Relaxed structures: Y2InSn2

Films of Y2InSn2 with (100) faces were cut to different thicknesses. Each has the bulk's composition, and bare surfaces. Indices refer to the conventional cell of the ordered crystal (P4/mbm). The in-plane lattice was held at the bulk's, and all atoms relaxed.

Y2InSn2 (P4/mbm), relaxed in r2SCAN:
{"group": "P4/mbm", "cell": {"a": 7.811, "c": 4.42}, "sites": [["In", "2b", 0, 0, 0.5], ["Sn", "4h", 0.1299, 0.3701, 0.5], ["Y", "4g", 0.1752, 0.6752, 0]]}

Y2InSn2 (P4/mbm), relaxed in PBEsol:
{"group": "P4/mbm", "cell": {"a": 7.711, "c": 4.377}, "sites": [["In", "2b", 0, 0, 0.5], ["Sn", "4h", 0.1311, 0.3689, 0.5], ["Y", "4g", 0.1738, 0.6738, 0]]}

Y2InSn2 (P4/mbm), relaxed in r2SCAN+D3(BJ)-ATM:
{"group": "P4/mbm", "cell": {"a": 7.767, "c": 4.408}, "sites": [["In", "2b", 0, 0, 0.5], ["Sn", "4h", 0.1302, 0.3698, 0.5], ["Y", "4g", 0.175, 0.675, 0]]}

The (100) surface of Y2InSn2 (P4/mbm), 3.9 Å film, relaxed in r2SCAN:
5
Lattice="7.8111 0 0 0 4.4204 0 0 0 15.68" pbc="T T F"
Sn 0.298 2.21 6.379
Y 6.115 0 7.534
In 3.906 2.21 7.84
Y 1.696 0 8.146
Sn 7.513 2.21 9.301

The (100) surface of Y2InSn2 (P4/mbm), 3.9 Å film, relaxed in PBEsol:
5
Lattice="7.7105 0 0 0 4.377 0 0 0 15.68" pbc="T T F"
Sn 0.444 2.189 6.417
Y 6.068 0 7.405
In 3.855 2.189 7.84
Y 1.642 0 8.275
Sn 7.267 2.189 9.263

The (100) surface of Y2InSn2 (P4/mbm), 3.9 Å film, relaxed in r2SCAN+D3(BJ)-ATM:
5
Lattice="7.7668 0 0 0 4.4076 0 0 0 15.68" pbc="T T F"
Sn 0.429 2.204 6.409
Y 6.096 0 7.38
In 3.883 2.204 7.84
Y 1.671 0 8.3
Sn 7.338 2.204 9.271

The (100) surface of Y2InSn2 (P4/mbm), 7.7 Å film, relaxed in r2SCAN:
10
Lattice="7.8111 0 0 0 4.4204 0 0 0 19.5353" pbc="T T F"
Sn 0.708 2.21 6.648
Y 6.244 0 6.905
In 4.002 2.21 7.624
Y 1.64 0 8.763
Sn 6.933 2.21 9.07
Sn 3.028 2.21 10.465
Y 5.546 0 10.772
In 0.097 2.21 11.911
Y 2.339 0 12.63
Sn 4.613 2.21 12.887

The (100) surface of Y2InSn2 (P4/mbm), 7.7 Å film, relaxed in PBEsol:
10
Lattice="7.7105 0 0 0 4.377 0 0 0 19.5353" pbc="T T F"
Sn 0.73 2.189 6.669
Y 6.17 0 6.922
In 3.939 2.189 7.645
Y 1.591 0 8.817
Sn 6.846 2.189 9.066
Sn 2.991 2.189 10.469
Y 5.446 0 10.718
In 0.084 2.189 11.89
Y 2.315 0 12.613
Sn 4.586 2.189 12.867

The (100) surface of Y2InSn2 (P4/mbm), 7.7 Å film, relaxed in r2SCAN+D3(BJ)-ATM:
10
Lattice="7.7668 0 0 0 4.4076 0 0 0 19.5353" pbc="T T F"
Sn 0.717 2.204 6.651
Y 6.205 0 6.902
In 3.973 2.204 7.631
Y 1.626 0 8.779
Sn 6.896 2.204 9.066
Sn 3.013 2.204 10.469
Y 5.509 0 10.756
In 0.089 2.204 11.904
Y 2.322 0 12.634
Sn 4.6 2.204 12.884

The (100) surface of Y2InSn2 (P4/mbm), 11.6 Å film, relaxed in r2SCAN:
15
Lattice="7.8111 0 0 0 4.4204 0 0 0 23.3905" pbc="T T F"
Sn 0.76 2.21 6.684
Y 6.245 0 6.858
In 3.927 2.21 7.65
Y 1.533 0 8.935
Sn 6.834 2.21 8.969
Y 5.361 0 10.514
Sn 2.981 2.21 10.587
In 0 2.21 11.695
Sn 4.83 2.21 12.804
Y 2.45 0 12.877
Sn 0.977 2.21 14.422
Y 6.278 0 14.456
In 3.884 2.21 15.741
Y 1.566 0 16.533
Sn 7.052 2.21 16.706

The (100) surface of Y2InSn2 (P4/mbm), 11.6 Å film, relaxed in PBEsol:
15
Lattice="7.7105 0 0 0 4.377 0 0 0 23.3905" pbc="T T F"
Sn 0.751 2.189 6.715
Y 6.134 0 6.897
In 3.829 2.189 7.686
Y 1.456 0 9.012
Sn 6.721 2.189 8.983
Y 5.274 0 10.52
Sn 2.933 2.189 10.593
In 0 2.189 11.695
Sn 4.777 2.189 12.797
Y 2.437 0 12.871
Y 6.255 0 14.379
Sn 0.99 2.189 14.408
In 3.881 2.189 15.705
Y 1.576 0 16.493
Sn 6.96 2.189 16.675

The (100) surface of Y2InSn2 (P4/mbm), 11.6 Å film, relaxed in r2SCAN+D3(BJ)-ATM:
15
Lattice="7.7668 0 0 0 4.4076 0 0 0 23.3905" pbc="T T F"
Sn 0.757 2.204 6.692
Y 6.193 0 6.862
In 3.883 2.204 7.658
Y 1.506 0 8.96
Sn 6.789 2.204 8.973
Y 5.326 0 10.515
Sn 2.961 2.204 10.591
In 0 2.204 11.695
Sn 4.806 2.204 12.799
Y 2.441 0 12.876
Y 6.26 0 14.431
Sn 0.978 2.204 14.418
In 3.884 2.204 15.732
Y 1.574 0 16.528
Sn 7.01 2.204 16.699

The (100) surface of Y2InSn2 (P4/mbm), 15.4 Å film, relaxed in r2SCAN:
20
Lattice="7.8111 0 0 0 4.4204 0 0 0 27.2458" pbc="T T F"
Sn 0.771 2.21 6.657
Y 6.254 0 6.83
In 3.912 2.21 7.618
Y 1.503 0 8.97
Sn 6.853 2.21 8.957
Y 5.339 0 10.46
Sn 2.976 2.21 10.604
In 0.094 2.21 11.675
Sn 4.921 2.21 12.727
Y 2.525 0 12.999
Y 6.431 0 14.247
Sn 1.016 2.21 14.519
In 4 2.21 15.571
Sn 6.882 2.21 16.642
Y 1.434 0 16.786
Y 5.409 0 18.276
Sn 2.948 2.21 18.289
In 0.006 2.21 19.628
Y 2.348 0 20.416
Sn 4.677 2.21 20.588

The (100) surface of Y2InSn2 (P4/mbm), 15.4 Å film, relaxed in PBEsol:
20
Lattice="7.7105 0 0 0 4.377 0 0 0 27.2458" pbc="T T F"
Sn 0.78 2.189 6.726
Y 6.162 0 6.9
In 3.839 2.189 7.695
Sn 6.747 2.189 8.996
Y 1.449 0 9.069
Y 5.272 0 10.501
Sn 2.947 2.189 10.637
In 0.101 2.189 11.692
Sn 4.883 2.189 12.743
Y 2.518 0 13.005
Y 6.373 0 14.241
Sn 1.028 2.189 14.503
In 3.956 2.189 15.554
Sn 6.802 2.189 16.609
Y 1.417 0 16.745
Y 5.304 0 18.176
Sn 2.891 2.189 18.25
In 7.694 2.189 19.551
Y 2.307 0 20.346
Sn 4.635 2.189 20.52

The (100) surface of Y2InSn2 (P4/mbm), 15.4 Å film, relaxed in r2SCAN+D3(BJ)-ATM:
20
Lattice="7.7668 0 0 0 4.4076 0 0 0 27.2458" pbc="T T F"
Sn 0.774 2.204 6.675
Y 6.207 0 6.845
In 3.879 2.204 7.64
Y 1.49 0 8.997
Sn 6.814 2.204 8.969
Y 5.312 0 10.472
Sn 2.961 2.204 10.618
In 0.095 2.204 11.682
Sn 4.9 2.204 12.731
Y 2.517 0 13.002
Y 6.401 0 14.244
Sn 1.016 2.204 14.515
In 3.979 2.204 15.564
Sn 6.844 2.204 16.628
Y 1.429 0 16.774
Y 5.373 0 18.249
Sn 2.931 2.204 18.277
In 7.763 2.204 19.606
Y 2.324 0 20.401
Sn 4.658 2.204 20.571
